Relaxed structures: Ca2AlGeAs

Films of Ca2AlGeAs with (010) faces were cut to different thicknesses. Each has the bulk's composition, and bare surfaces. Indices refer to the conventional cell of the ordered crystal (P21/m). The in-plane lattice was held at the bulk's, and all atoms relaxed.

Ca2AlGeAs (P21/m), relaxed in PBEsol:
{"group": "P2_1/m", "cell": {"a": 6.544, "b": 4.25, "c": 8.654, "beta": 93.66}, "sites": [["Al", "2e", 0.4826, 0.25, 0.3714], ["As", "2e", 0.2367, 0.25, 0.1351], ["Ca", "2e", 0.1484, 0.75, 0.3517], ["Ca", "2e", 0.2473, 0.75, 0.9088], ["Ge", "2e", 0.2969, 0.25, 0.6244]]}

Ca2AlGeAs (P21/m), relaxed in r2SCAN:
{"group": "P2_1/m", "cell": {"a": 6.599, "b": 4.271, "c": 8.738, "beta": 93.52}, "sites": [["Al", "2e", 0.4837, 0.25, 0.3713], ["As", "2e", 0.2393, 0.25, 0.1371], ["Ca", "2e", 0.1472, 0.75, 0.3519], ["Ca", "2e", 0.247, 0.75, 0.91], ["Ge", "2e", 0.2981, 0.25, 0.6219]]}

Ca2AlGeAs (P21/m), relaxed in r2SCAN+rVV10:
{"group": "P2_1/m", "cell": {"a": 6.572, "b": 4.259, "c": 8.705, "beta": 93.58}, "sites": [["Al", "2e", 0.4835, 0.25, 0.3713], ["As", "2e", 0.2387, 0.25, 0.1366], ["Ca", "2e", 0.1472, 0.75, 0.3521], ["Ca", "2e", 0.2469, 0.75, 0.9095], ["Ge", "2e", 0.2977, 0.25, 0.6224]]}

The (010) surface of Ca2AlGeAs (P21/m), 4.2 Å film, relaxed in HSE06:
10
Lattice="8.7533 0.0087 0 -0.4234 6.6079 0 0 0 15.1213" pbc="T T F"
Ca 5.115 5.758 6.348
As 1.186 1.402 6.509
Ge 5.344 2.007 6.659
Al 3.051 2.864 6.702
Ca 0.614 4.975 6.879
Ca 7.716 1.641 8.242
Al 5.279 3.752 8.419
Ge 2.986 4.609 8.462
As 7.144 5.214 8.612
Ca 3.215 0.858 8.773

The (010) surface of Ca2AlGeAs (P21/m), 4.2 Å film, relaxed in PBEsol:
10
Lattice="8.6527 0.0042 0 -0.4219 6.5315 0 0 0 15.1213" pbc="T T F"
Ca 5.04 5.677 6.361
As 1.169 1.347 6.508
Ge 5.326 1.983 6.665
Al 3.028 2.833 6.666
Ca 0.586 4.897 6.852
Ca 7.646 1.638 8.269
Al 5.204 3.702 8.456
Ge 2.905 4.552 8.456
As 7.062 5.188 8.613
Ca 3.191 0.858 8.76

The (010) surface of Ca2AlGeAs (P21/m), 4.2 Å film, relaxed in r2SCAN:
10
Lattice="8.7367 0.0159 0 -0.4172 6.5861 0 0 0 15.1213" pbc="T T F"
Ca 5.104 5.735 6.335
As 1.187 1.408 6.52
Ge 5.335 1.98 6.686
Al 3.06 2.859 6.703
Ca 0.616 4.956 6.873
Ca 7.704 1.645 8.249
Al 5.26 3.743 8.418
Ge 2.985 4.622 8.435
As 7.133 5.194 8.601
Ca 3.216 0.867 8.787

The (010) surface of Ca2AlGeAs (P21/m), 4.2 Å film, relaxed in r2SCAN+rVV10:
10
Lattice="8.7042 0.0119 0 -0.4186 6.5594 0 0 0 15.1213" pbc="T T F"
Ca 5.085 5.705 6.334
As 1.175 1.398 6.507
Ge 5.328 1.978 6.683
Al 3.051 2.842 6.69
Ca 0.603 4.925 6.857
Ca 7.683 1.646 8.264
Al 5.235 3.728 8.431
Ge 2.958 4.593 8.439
As 7.111 5.173 8.614
Ca 3.201 0.866 8.788

The (010) surface of Ca2AlGeAs (P21/m), 8.5 Å film, relaxed in HSE06:
20
Lattice="8.7533 0.0087 0 -0.4234 6.6079 0 0 0 19.3584" pbc="T T F"
As 1.234 1.632 6.308
Ca 5.258 5.532 6.541
Ge 5.577 1.91 6.565
Al 3.334 2.724 6.553
Ca 0.741 4.643 6.682
Ca 7.988 1.589 8.421
Ge 3.14 4.573 8.468
As 7.321 5.019 8.519
Al 5.361 3.287 8.648
Ca 2.947 0.867 8.797
Ca 5.384 5.749 10.561
Al 2.969 3.329 10.711
As 1.01 1.596 10.839
Ge 5.191 2.042 10.89
Ca 0.343 5.027 10.937
Ca 7.59 1.973 12.676
Ca 3.073 1.084 12.817
Al 4.997 3.891 12.805
Ge 2.754 4.705 12.794
As 7.097 4.983 13.05

The (010) surface of Ca2AlGeAs (P21/m), 8.5 Å film, relaxed in PBEsol:
20
Lattice="8.6527 0.0042 0 -0.4219 6.5315 0 0 0 19.3584" pbc="T T F"
As 1.19 1.583 6.358
Ge 5.548 1.879 6.571
Al 3.295 2.688 6.551
Ca 5.181 5.461 6.564
Ca 0.727 4.6 6.689
Ca 7.88 1.571 8.463
Ge 3.078 4.53 8.475
As 7.239 4.97 8.518
Al 5.287 3.243 8.65
Ca 2.91 0.865 8.811
Ca 5.321 5.669 10.547
Al 2.945 3.292 10.709
As 0.993 1.564 10.841
Ge 5.154 2.004 10.884
Ca 0.351 4.964 10.895
Ca 7.505 1.935 12.669
Ca 3.051 1.073 12.794
Al 4.937 3.847 12.807
Ge 2.684 4.656 12.788
As 7.042 4.952 13

The (010) surface of Ca2AlGeAs (P21/m), 8.5 Å film, relaxed in r2SCAN:
20
Lattice="8.7367 0.0159 0 -0.4172 6.5861 0 0 0 19.3584" pbc="T T F"
As 1.232 1.627 6.332
Ca 5.255 5.5 6.537
Ge 5.555 1.873 6.593
Al 3.331 2.723 6.556
Ca 0.753 4.648 6.686
Ca 7.97 1.593 8.424
Ge 3.139 4.572 8.47
As 7.312 5 8.518
Al 5.341 3.27 8.65
Ca 2.945 0.87 8.803
Ca 5.376 5.731 10.555
Al 2.98 3.331 10.709
As 1.009 1.601 10.841
Ge 5.181 2.029 10.888
Ca 0.35 5.008 10.934
Ca 7.568 1.953 12.672
Ca 3.065 1.101 12.821
Al 4.989 3.878 12.802
Ge 2.765 4.728 12.765
As 7.089 4.974 13.027

The (010) surface of Ca2AlGeAs (P21/m), 8.5 Å film, relaxed in r2SCAN+rVV10:
20
Lattice="8.7042 0.0119 0 -0.4186 6.5594 0 0 0 19.3584" pbc="T T F"
As 1.216 1.597 6.342
Ca 5.229 5.477 6.533
Ge 5.542 1.872 6.588
Al 3.311 2.702 6.553
Ca 0.741 4.649 6.674
Ca 7.934 1.59 8.441
Ge 3.113 4.548 8.472
As 7.282 4.981 8.517
Al 5.316 3.258 8.648
Ca 2.935 0.864 8.809
Ca 5.351 5.707 10.55
Al 2.97 3.312 10.71
As 1.005 1.589 10.841
Ge 5.173 2.023 10.886
Ca 0.353 4.981 10.918
Ca 7.546 1.921 12.684
Ca 3.057 1.093 12.825
Al 4.976 3.869 12.805
Ge 2.745 4.698 12.771
As 7.071 4.973 13.017

The (010) surface of Ca2AlGeAs (P21/m), 12.7 Å film, relaxed in HSE06:
30
Lattice="8.7533 0.0087 0 -0.4234 6.6079 0 0 0 23.5956" pbc="T T F"
As 1.231 1.642 6.281
Al 3.322 2.758 6.529
Ca 5.257 5.505 6.531
Ge 5.552 1.893 6.564
Ca 0.734 4.615 6.661
Ca 7.986 1.541 8.42
Ge 3.144 4.545 8.516
As 7.313 5.018 8.501
Al 5.381 3.266 8.64
Ca 3.003 0.842 8.702
As 1.088 1.599 10.735
Al 3.089 3.156 10.704
Ca 0.488 4.906 10.75
Ca 5.385 5.615 10.665
Ge 5.338 1.935 10.833
Ca 7.843 1.709 12.846
Ge 2.993 4.68 12.762
Ca 2.946 1 12.931
Al 5.242 3.459 12.891
As 7.243 5.016 12.86
Ca 5.329 5.773 14.894
Al 2.95 3.349 14.956
As 1.018 1.597 15.095
Ge 5.187 2.07 15.08
Ca 0.345 5.074 15.176
Ca 7.597 2 16.934
Ge 2.78 4.722 17.031
Ca 3.074 1.11 17.064
Al 5.009 3.857 17.067
As 7.1 4.973 17.315

The (010) surface of Ca2AlGeAs (P21/m), 12.7 Å film, relaxed in PBEsol:
30
Lattice="8.6527 0.0042 0 -0.4219 6.5315 0 0 0 23.5956" pbc="T T F"
As 1.184 1.594 6.353
Al 3.281 2.726 6.543
Ge 5.52 1.861 6.589
Ca 5.182 5.434 6.574
Ca 0.715 4.571 6.695
Ca 7.872 1.52 8.48
Ge 3.079 4.499 8.537
As 7.228 4.969 8.529
Ca 2.956 0.84 8.729
Al 5.303 3.223 8.659
Al 3.059 3.118 10.715
Ca 0.49 4.852 10.75
Ca 5.311 5.535 10.669
As 1.061 1.567 10.757
Ge 5.293 1.885 10.836
Ca 7.742 1.683 12.846
Ge 2.94 4.649 12.759
As 7.171 4.967 12.839
Ca 2.921 0.999 12.926
Al 5.173 3.416 12.881
Al 2.929 3.311 14.937
Ca 5.276 5.694 14.867
As 1.004 1.565 15.066
Ge 5.153 2.035 15.058
Ca 0.36 5.014 15.116
Ca 7.517 1.963 16.9
Ca 3.05 1.1 17.022
Ge 2.712 4.673 17.006
Al 4.951 3.808 17.053
As 7.048 4.94 17.243

The (010) surface of Ca2AlGeAs (P21/m), 12.7 Å film, relaxed in r2SCAN:
30
Lattice="8.7367 0.0159 0 -0.4172 6.5861 0 0 0 23.5956" pbc="T T F"
As 1.23 1.636 6.312
Al 3.323 2.756 6.534
Ca 5.253 5.481 6.535
Ge 5.538 1.869 6.588
Ca 0.745 4.62 6.67
Ca 7.967 1.544 8.427
Ge 3.141 4.542 8.524
As 7.304 5 8.506
Al 5.36 3.251 8.644
Ca 3.002 0.844 8.711
As 1.089 1.6 10.739
Al 3.095 3.157 10.709
Ca 5.379 5.597 10.664
Ge 5.327 1.921 10.832
Ca 0.492 4.891 10.754
Ca 7.829 1.709 12.842
Ge 2.994 4.68 12.763
Ca 2.942 1.003 12.931
Al 5.226 3.443 12.887
As 7.232 5 12.857
Ca 5.319 5.756 14.885
Al 2.961 3.349 14.952
As 1.017 1.6 15.09
Ge 5.18 2.059 15.072
Ca 0.354 5.057 15.168
Ca 7.576 1.981 16.925
Ge 2.783 4.732 17.007
Ca 3.067 1.119 17.061
Al 4.997 3.844 17.061
As 7.091 4.964 17.283

The (010) surface of Ca2AlGeAs (P21/m), 12.7 Å film, relaxed in r2SCAN+rVV10:
30
Lattice="8.7042 0.0119 0 -0.4186 6.5594 0 0 0 23.5956" pbc="T T F"
As 1.214 1.607 6.329
Al 3.302 2.735 6.537
Ca 5.23 5.457 6.535
Ge 5.524 1.866 6.588
Ca 0.731 4.616 6.668
Ca 7.928 1.538 8.45
Ge 3.116 4.518 8.528
As 7.273 4.981 8.516
Al 5.335 3.24 8.647
Ca 2.992 0.838 8.721
As 1.081 1.587 10.746
Al 3.08 3.142 10.712
Ca 5.351 5.572 10.666
Ge 5.311 1.909 10.832
Ca 0.492 4.876 10.752
Ca 7.795 1.694 12.843
Ge 2.976 4.66 12.764
As 7.206 4.983 12.85
Ca 2.936 0.998 12.929
Al 5.207 3.428 12.883
Al 2.952 3.33 14.949
Ca 5.295 5.731 14.875
As 1.014 1.588 15.08
Ge 5.171 2.052 15.067
Ca 0.359 5.032 15.146
Ca 7.555 1.953 16.927
Ge 2.763 4.704 17.007
Ca 3.057 1.113 17.061
Al 4.985 3.835 17.059
As 7.073 4.963 17.267

The (010) surface of Ca2AlGeAs (P21/m), 16.9 Å film, relaxed in HSE06:
40
Lattice="8.7533 0.0087 0 -0.4234 6.6079 0 0 0 27.8327" pbc="T T F"
As 1.222 1.642 6.264
Al 3.311 2.765 6.511
Ca 5.244 5.498 6.515
Ge 5.537 1.886 6.556
Ca 0.728 4.614 6.643
Ca 7.981 1.532 8.405
Ge 3.135 4.542 8.515
As 7.305 5.013 8.482
Al 5.377 3.263 8.622
Ca 2.998 0.842 8.677
As 1.092 1.584 10.714
Al 3.09 3.148 10.704
Ca 0.48 4.876 10.724
Ca 5.381 5.6 10.657
Ge 5.349 1.929 10.808
Ca 7.851 1.625 12.845
Ge 3.019 4.632 12.804
As 7.24 5.024 12.842
Ca 3.008 0.957 12.855
Al 5.287 3.424 12.884
Al 3.045 3.19 14.949
As 1.091 1.59 14.991
Ge 5.312 1.982 15.029
Ca 0.48 4.989 14.988
Ca 5.324 5.658 14.978
Ge 2.983 4.686 17.025
Ca 7.852 1.738 17.109
Al 5.242 3.467 17.129
As 7.24 5.031 17.119
Ca 2.951 1.015 17.176
Al 2.954 3.351 19.211
Ca 5.333 5.773 19.156
Ge 5.196 2.073 19.318
As 1.027 1.601 19.351
Ca 0.351 5.083 19.427
Ca 7.604 2 21.189
Ca 3.088 1.116 21.317
Al 5.021 3.849 21.321
Ge 2.795 4.729 21.277
As 7.11 4.972 21.569

The (010) surface of Ca2AlGeAs (P21/m), 16.9 Å film, relaxed in PBEsol:
40
Lattice="8.6527 0.0042 0 -0.4219 6.5315 0 0 0 27.8327" pbc="T T F"
As 1.177 1.595 6.354
Al 3.27 2.736 6.542
Ge 5.506 1.857 6.599
Ca 5.171 5.43 6.575
Ca 0.71 4.573 6.696
Ca 7.867 1.511 8.481
As 7.221 4.967 8.531
Ge 3.071 4.498 8.553
Ca 2.954 0.84 8.72
Al 5.301 3.224 8.658
Al 3.061 3.11 10.729
Ca 0.482 4.824 10.746
Ca 5.309 5.521 10.681
As 1.064 1.552 10.751
Ge 5.305 1.88 10.827
Ge 2.965 4.598 12.815
As 7.168 4.975 12.847
Ca 2.974 0.953 12.867
Ca 7.749 1.602 12.859
Al 5.216 3.382 12.888
Al 3.016 3.152 14.944
As 1.064 1.559 14.986
Ge 5.267 1.935 15.018
Ca 0.483 4.932 14.974
Ca 5.259 5.581 14.965
Ge 2.928 4.654 17.006
Ca 7.751 1.71 17.087
Al 5.172 3.424 17.103
As 7.168 4.982 17.082
Ca 2.923 1.012 17.151
Ca 5.278 5.693 19.112
Al 2.931 3.309 19.175
As 1.011 1.566 19.302
Ge 5.161 2.036 19.28
Ca 0.366 5.022 19.352
Ca 7.522 1.961 21.137
Ge 2.727 4.677 21.234
Ca 3.061 1.103 21.257
Al 4.963 3.797 21.29
As 7.055 4.938 21.479

The (010) surface of Ca2AlGeAs (P21/m), 16.9 Å film, relaxed in r2SCAN:
40
Lattice="8.7367 0.0159 0 -0.4172 6.5861 0 0 0 27.8327" pbc="T T F"
As 1.222 1.636 6.3
Al 3.312 2.764 6.521
Ca 5.241 5.477 6.523
Ge 5.525 1.865 6.581
Ca 0.739 4.619 6.656
Ca 7.961 1.534 8.417
Ge 3.133 4.539 8.526
As 7.296 4.996 8.492
Al 5.356 3.249 8.629
Ca 2.998 0.844 8.69
As 1.093 1.585 10.721
Al 3.096 3.149 10.713
Ca 0.484 4.862 10.732
Ca 5.376 5.583 10.66
Ge 5.338 1.916 10.811
Ca 7.837 1.627 12.845
Ge 3.018 4.631 12.81
As 7.23 5.009 12.844
Ca 3.004 0.958 12.857
Al 5.269 3.411 12.883
As 1.092 1.591 14.989
Ge 5.303 1.969 15.023
Al 3.052 3.189 14.95
Ca 0.484 4.973 14.988
Ca 5.317 5.642 14.975
Ge 2.984 4.684 17.022
Ca 7.838 1.738 17.101
Al 5.225 3.451 17.12
As 7.229 5.014 17.112
Ca 2.946 1.017 17.173
Ca 5.323 5.755 19.143
Al 2.965 3.35 19.203
As 1.025 1.604 19.341
Ge 5.189 2.061 19.306
Ca 0.36 5.065 19.416
Ca 7.582 1.981 21.176
Ca 3.08 1.123 21.31
Al 5.009 3.836 21.312
Ge 2.796 4.734 21.252
As 7.099 4.963 21.533

The (010) surface of Ca2AlGeAs (P21/m), 16.9 Å film, relaxed in r2SCAN+rVV10:
40
Lattice="8.7042 0.0119 0 -0.4186 6.5594 0 0 0 27.8327" pbc="T T F"
As 1.209 1.607 6.322
Al 3.294 2.742 6.529
Ca 5.221 5.452 6.529
Ge 5.514 1.862 6.586
Ca 0.729 4.616 6.661
Ca 7.925 1.528 8.444
Ge 3.111 4.515 8.536
As 7.268 4.977 8.508
Al 5.334 3.238 8.638
Ca 2.992 0.838 8.706
As 1.087 1.571 10.733
Al 3.082 3.133 10.72
Ca 0.485 4.848 10.738
Ca 5.35 5.557 10.668
Ge 5.323 1.903 10.815
Ca 7.804 1.616 12.85
Ge 3.001 4.613 12.812
As 7.204 4.988 12.845
Ca 2.997 0.953 12.863
Al 5.249 3.395 12.884
Al 3.038 3.174 14.949
As 1.083 1.581 14.987
Ge 5.286 1.957 15.02
Ca 0.484 4.953 14.983
Ca 5.29 5.616 14.97
Ge 2.964 4.666 17.018
Ca 7.802 1.721 17.095
Al 5.205 3.436 17.113
As 7.201 4.998 17.099
Ca 2.937 1.012 17.164
Ca 5.296 5.731 19.127
Al 2.953 3.331 19.195
As 1.019 1.592 19.325
Ge 5.177 2.054 19.297
Ca 0.362 5.041 19.389
Ca 7.558 1.953 21.172
Ge 2.773 4.707 21.246
Ca 3.066 1.117 21.304
Al 4.994 3.827 21.304
As 7.079 4.962 21.51
